SrNi3Si4O12 (C2)

The starting structure is that of CaMg3Si4O12 (C2), with Mg replaced by Ni, and Ca replaced by Sr.

VASP relaxed the atoms and the lattice in PBE+U, with PBE PAW potentials (O, Si, Ni_pv, Sr_sv), a 520 eV cutoff, Gaussian smearing of 0.05 eV, U = 6.2 eV on Ni d and 4×4×5 k-points along the computed cell's own vectors. r2SCAN was run once at that geometry, with no U, from the same starting spins. The spins are collinear and spin–orbit coupling is left out, so no moment has an orbital part. An atom's moment is the part within a sphere round it, so the atoms' moments needn't add up to the cell's. In a test, such moments on V to Ni lay typically 0.2 to 0.4 μB from measured ordered moments. In a test, a search of spin orders like the one below ended with antiparallel spins for three in four known antiferromagnets, and with parallel ones for seven in eight ferromagnets.

Computing times, on virtual CPUs of a shared server
Method | k-points | Work | Runs | Total CPU time
PBE+U (VASP) | 4×4×5 | 1 cell of 20 atoms, relaxed | 4 | 86 min
r2SCAN (VASP) | 4×4×5 | 1 cell of 20 atoms, fixed geometry | 1 | 67 min
A total includes any relaxation, mostly from another method's geometry, and further runs for band edges, spin states, other properties or references, whose cells and meshes can differ.

The PBE+U formation energy is against the pure elements, each relaxed by the same method but with no U on Ni. It includes the fitted corrections of Wang et al. (2021) that the Materials Project uses: −0.687 eV for each O and −2.541 eV for each Ni. In a test on known compounds, such values lay typically 0.05 eV per atom from measured enthalpies, and over 0.18 in one case of ten. It doesn't show whether the crystal is stable against other compounds.

The crystal is monoclinic (C2). Its 20-atom cell in extended XYZ format, in Å:
20
Lattice="4.9409 -4.5555 0.0347 4.9409 4.5555 0.0347 -1.5839 0 5.0481" pbc="T T T"
O 0.563 0.766 1.993
O 7.735 0.766 3.124
O 8.595 -0.798 0.609
O -0.298 -0.798 4.509
O 2.757 2.188 3.11
O 5.541 2.188 2.007
O 4.883 -2.295 4.812
O 3.415 -2.295 0.305
O 3.059 0.167 1.262
O 5.239 0.167 3.856
O 6.046 -0.265 1.364
O 2.252 -0.265 3.753
Si 2.114 0.82 2.491
Si 6.184 0.82 2.627
Si 7.014 -0.84 0.154
Si 1.284 -0.84 4.964
Ni 4.149 3.704 2.559
Ni 4.941 -3.679 0.035
Ni 4.941 2.296 0.035
Sr 4.149 -1.807 2.559

Spin moments in μB, in the same order of atoms:
PBE+U: 0.05 0.05 0.08 0.08 0.04 0.04 0.03 0.03 0.01 0.01 0.01 0.01 0.01 0.01 0.01 0.01 1.81 1.81 1.80 0.00
r2SCAN: 0.08 0.08 0.13 0.13 0.07 0.07 0.04 0.04 0.01 0.01 0.01 0.01 0.01 0.01 0.01 0.01 1.72 1.72 1.69 0.00

Property | Method and value
Net spin moment of the 20-atom cell | PBE+U gives 6.00 μB, r2SCAN gives 6.00 μB
Formation energy | PBE+U gives −2.668 eV/atom
Volume | PBE+U gives 11.39 Å³ per atom

In PBE+U the state given has parallel spins, and a gap at the computed k-points. Its spins started with sizes of 3 μB on Ni. The crystal was first relaxed from a start with parallel spins, and two other patterns of signs were then tried at that geometry. The first state is the one given. The nearest other had antiparallel spins that don't cancel, with a net moment of 2.00 μB for this cell, and lay within 1 meV per atom of Ni of it, above or below. So small a difference leaves the true order open. The relaxation kept the symmetry of the atoms and their starting spins. Any distortions of under 0.02 Å were then averaged out.